Relaxed structures: Sn3Si5

In Sn3Si5, one Si atom in 20 (site 3 of 3) was replaced by P or As. All runs used one cell of 32 atoms, in which the atoms and the lattice relaxed.

Sn3Si5 (Fmm2), relaxed in r2SCAN (our DFT code):
{"group": "Fmm2", "cell": {"a": 8.224, "b": 8.307, "c": 11.752}, "sites": [["Si", "4a", 0, 0, 0.3884], ["Si", "8b", 0.25, 0.25, 0.1136], ["Si", "8c", 0, 0.2345, 0.505], ["Sn", "4a", 0, 0, 0.8863], ["Sn", "8d", 0.2343, 0, 0.244]]}

Sn3Si5 (Fmm2), relaxed in PBEsol (our DFT code):
{"group": "Fmm2", "cell": {"a": 8.197, "b": 8.29, "c": 11.696}, "sites": [["Si", "4a", 0, 0, 0.6113], ["Si", "8b", 0.25, 0.25, 0.3865], ["Si", "8c", 0, 0.2344, 0.4949], ["Sn", "4a", 0, 0, 0.1134], ["Sn", "8d", 0.2339, 0, 0.7562]]}

Sn3Si5 (Fmm2), relaxed in SOGGA (VASP):
{"group": "Fmm2", "cell": {"a": 8.17, "b": 8.265, "c": 11.648}, "sites": [["Si", "4a", 0, 0, 0.6112], ["Si", "8b", 0.25, 0.25, 0.3867], ["Si", "8c", 0, 0.2344, 0.4948], ["Sn", "4a", 0, 0, 0.113], ["Sn", "8d", 0.2337, 0, 0.7564]]}

Sn3Si5 (Fmm2), relaxed in r2SCAN+rVV10 (our DFT code):
{"group": "Fmm2", "cell": {"a": 8.2, "b": 8.285, "c": 11.719}, "sites": [["Si", "4a", 0, 0, 0.6116], ["Si", "8b", 0.25, 0.25, 0.3864], ["Si", "8c", 0, 0.2345, 0.495], ["Sn", "4a", 0, 0, 0.1137], ["Sn", "8d", 0.2342, 0, 0.756]]}

Sn3Si5 (Fmm2), relaxed in HSE06 (our DFT code):
{"group": "Fmm2", "cell": {"a": 8.216, "b": 8.286, "c": 11.749}, "sites": [["Si", "4a", 0, 0, 0.612], ["Si", "8b", 0.25, 0.25, 0.3863], ["Si", "8c", 0, 0.2347, 0.495], ["Sn", "4a", 0, 0, 0.1138], ["Sn", "8d", 0.2345, 0, 0.7559]]}

P substituting for Si (site 3 of 3) in Sn3Si5 (Fmm2), 1 in 20, relaxed in r2SCAN (our DFT code):
{"group": "Imm2", "cell": {"a": 8.312, "b": 16.522, "c": 11.655}, "sites": [["P", "2b", 0, 0.5, 0.1101], ["Si", "2a", 0, 0, 0.1125], ["Si", "4c", 0.2331, 0.5, 0.9951], ["Si", "4c", 0.2336, 0, 0.995], ["Si", "4d", 0, 0.2507, 0.6111], ["Si", "8e", 0.2324, 0.2512, 0.4933], ["Si", "8e", 0.2476, 0.3745, 0.8889], ["Si", "8e", 0.2487, 0.1236, 0.8863], ["Sn", "2a", 0, 0, 0.6141], ["Sn", "2b", 0, 0.5, 0.6134], ["Sn", "4d", 0, 0.1162, 0.2597], ["Sn", "4d", 0, 0.1333, 0.7548], ["Sn", "4d", 0, 0.2478, 0.1113], ["Sn", "4d", 0, 0.3673, 0.7559], ["Sn", "4d", 0, 0.3809, 0.255]]}

P substituting for Si (site 3 of 3) in Sn3Si5 (Fmm2), 1 in 20, relaxed in PBEsol (our DFT code):
{"group": "Imm2", "cell": {"a": 8.292, "b": 16.468, "c": 11.601}, "sites": [["P", "2a", 0, 0, 0.8898], ["Si", "2b", 0, 0.5, 0.8876], ["Si", "4c", 0.2325, 0, 0.005], ["Si", "4c", 0.2334, 0.5, 0.0051], ["Si", "4d", 0, 0.2493, 0.3892], ["Si", "8e", 0.2321, 0.2486, 0.5069], ["Si", "8e", 0.2473, 0.1256, 0.1107], ["Si", "8e", 0.2488, 0.3765, 0.1137], ["Sn", "2a", 0, 0, 0.3871], ["Sn", "2b", 0, 0.5, 0.3863], ["Sn", "4d", 0, 0.1191, 0.7452], ["Sn", "4d", 0, 0.1328, 0.244], ["Sn", "4d", 0, 0.2526, 0.8892], ["Sn", "4d", 0, 0.3665, 0.245], ["Sn", "4d", 0, 0.3841, 0.7395]]}

P substituting for Si (site 3 of 3) in Sn3Si5 (Fmm2), 1 in 20, relaxed in SOGGA (VASP):
{"group": "Imm2", "cell": {"a": 8.26, "b": 16.43, "c": 11.54}, "sites": [["P", "2a", 0, 0, 0.8894], ["Si", "2b", 0, 0.5, 0.8872], ["Si", "4c", 0.2317, 0, 0.0051], ["Si", "4c", 0.2331, 0.5, 0.0052], ["Si", "4d", 0, 0.2493, 0.3894], ["Si", "8e", 0.2323, 0.2484, 0.5072], ["Si", "8e", 0.2466, 0.1257, 0.1102], ["Si", "8e", 0.2486, 0.3766, 0.1137], ["Sn", "2a", 0, 0, 0.3876], ["Sn", "2b", 0, 0.5, 0.387], ["Sn", "4d", 0, 0.1191, 0.7453], ["Sn", "4d", 0, 0.1329, 0.2443], ["Sn", "4d", 0, 0.253, 0.8891], ["Sn", "4d", 0, 0.3664, 0.2452], ["Sn", "4d", 0, 0.3844, 0.7386]]}

P substituting for Si (site 3 of 3) in Sn3Si5 (Fmm2), 1 in 20, relaxed in HSE06 (our DFT code):
{"group": "Imm2", "cell": {"a": 8.309, "b": 16.42, "c": 11.677}, "sites": [["P", "2a", 0, 0, 0.89], ["Si", "2b", 0, 0.5, 0.8874], ["Si", "4c", 0.2329, 0, 0.0036], ["Si", "4c", 0.234, 0.5, 0.0047], ["Si", "4d", 0, 0.2493, 0.3886], ["Si", "8e", 0.2327, 0.2489, 0.5062], ["Si", "8e", 0.2475, 0.1253, 0.1117], ["Si", "8e", 0.2487, 0.3764, 0.1145], ["Sn", "2a", 0, 0, 0.387], ["Sn", "2b", 0, 0.5, 0.3864], ["Sn", "4d", 0, 0.1188, 0.7452], ["Sn", "4d", 0, 0.1325, 0.2439], ["Sn", "4d", 0, 0.2522, 0.8888], ["Sn", "4d", 0, 0.3669, 0.245], ["Sn", "4d", 0, 0.3837, 0.7401]]}

As substituting for Si (site 3 of 3) in Sn3Si5 (Fmm2), 1 in 20, relaxed in r2SCAN (our DFT code):
{"group": "Imm2", "cell": {"a": 8.338, "b": 16.479, "c": 11.747}, "sites": [["As", "2b", 0, 0.5, 0.1108], ["Si", "2a", 0, 0, 0.1118], ["Si", "4c", 0.2334, 0, 0.9959], ["Si", "4c", 0.2419, 0.5, 0.9912], ["Si", "4d", 0, 0.2505, 0.6115], ["Si", "8e", 0.2323, 0.2501, 0.4944], ["Si", "8e", 0.2478, 0.1244, 0.8881], ["Si", "8e", 0.2495, 0.1258, 0.3861], ["Sn", "2a", 0, 0, 0.6151], ["Sn", "2b", 0, 0.5, 0.6132], ["Sn", "4d", 0, 0.1174, 0.256], ["Sn", "4d", 0, 0.1334, 0.756], ["Sn", "4d", 0, 0.2495, 0.1103], ["Sn", "4d", 0, 0.3675, 0.7562], ["Sn", "4d", 0, 0.3782, 0.2605]]}

As substituting for Si (site 3 of 3) in Sn3Si5 (Fmm2), 1 in 20, relaxed in PBEsol (our DFT code):
{"group": "Imm2", "cell": {"a": 8.318, "b": 16.429, "c": 11.693}, "sites": [["As", "2a", 0, 0, 0.8891], ["Si", "2b", 0, 0.5, 0.8882], ["Si", "4c", 0.2332, 0.5, 0.0042], ["Si", "4c", 0.2413, 0, 0.009], ["Si", "4d", 0, 0.2494, 0.3887], ["Si", "8e", 0.232, 0.2497, 0.5059], ["Si", "8e", 0.2477, 0.3756, 0.1118], ["Si", "8e", 0.2497, 0.3741, 0.6136], ["Sn", "2a", 0, 0, 0.3873], ["Sn", "2b", 0, 0.5, 0.3851], ["Sn", "4d", 0, 0.122, 0.7394], ["Sn", "4d", 0, 0.1326, 0.2436], ["Sn", "4d", 0, 0.2508, 0.8904], ["Sn", "4d", 0, 0.3663, 0.2438], ["Sn", "4d", 0, 0.3828, 0.7435]]}

As substituting for Si (site 3 of 3) in Sn3Si5 (Fmm2), 1 in 20, relaxed in SOGGA (VASP):
{"group": "Imm2", "cell": {"a": 8.283, "b": 16.392, "c": 11.632}, "sites": [["As", "2b", 0, 0.5, 0.1114], ["Si", "2a", 0, 0, 0.1121], ["Si", "4c", 0.2328, 0, 0.9956], ["Si", "4c", 0.2406, 0.5, 0.9906], ["Si", "4d", 0, 0.2506, 0.6111], ["Si", "8e", 0.2321, 0.2504, 0.4938], ["Si", "8e", 0.2473, 0.1242, 0.8883], ["Si", "8e", 0.2496, 0.374, 0.8868], ["Sn", "2a", 0, 0, 0.6145], ["Sn", "2b", 0, 0.5, 0.6121], ["Sn", "4d", 0, 0.1169, 0.2572], ["Sn", "4d", 0, 0.1338, 0.7559], ["Sn", "4d", 0, 0.2489, 0.1097], ["Sn", "4d", 0, 0.3673, 0.7561], ["Sn", "4d", 0, 0.3779, 0.2608]]}

As substituting for Si (site 3 of 3) in Sn3Si5 (Fmm2), 1 in 20, relaxed in r2SCAN+rVV10 (our DFT code):
{"group": "Imm2", "cell": {"a": 8.311, "b": 16.443, "c": 11.702}, "sites": [["As", "2a", 0, 0, 0.8891], ["Si", "2b", 0, 0.5, 0.8881], ["Si", "4c", 0.2333, 0.5, 0.0042], ["Si", "4c", 0.2416, 0, 0.009], ["Si", "4d", 0, 0.2494, 0.3886], ["Si", "8e", 0.2323, 0.2498, 0.5058], ["Si", "8e", 0.2477, 0.3757, 0.1119], ["Si", "8e", 0.2498, 0.3742, 0.6136], ["Sn", "2a", 0, 0, 0.3869], ["Sn", "2b", 0, 0.5, 0.3848], ["Sn", "4d", 0, 0.1218, 0.7396], ["Sn", "4d", 0, 0.1325, 0.2438], ["Sn", "4d", 0, 0.2507, 0.8897], ["Sn", "4d", 0, 0.3664, 0.2441], ["Sn", "4d", 0, 0.3827, 0.7437]]}

As substituting for Si (site 3 of 3) in Sn3Si5 (Fmm2), 1 in 20, relaxed in HSE06 (our DFT code):
{"group": "Imm2", "cell": {"a": 8.314, "b": 16.474, "c": 11.741}, "sites": [["As", "2b", 0, 0.5, 0.1113], ["Si", "2a", 0, 0, 0.1123], ["Si", "4c", 0.2337, 0, 0.9956], ["Si", "4c", 0.2414, 0.5, 0.9912], ["Si", "4d", 0, 0.2505, 0.6118], ["Si", "8e", 0.2329, 0.2502, 0.4942], ["Si", "8e", 0.2475, 0.1243, 0.8877], ["Si", "8e", 0.2498, 0.3743, 0.8861], ["Sn", "2a", 0, 0, 0.6153], ["Sn", "2b", 0, 0.5, 0.6132], ["Sn", "4d", 0, 0.1171, 0.2565], ["Sn", "4d", 0, 0.1334, 0.7557], ["Sn", "4d", 0, 0.2491, 0.1111], ["Sn", "4d", 0, 0.3676, 0.7559], ["Sn", "4d", 0, 0.3783, 0.2601]]}
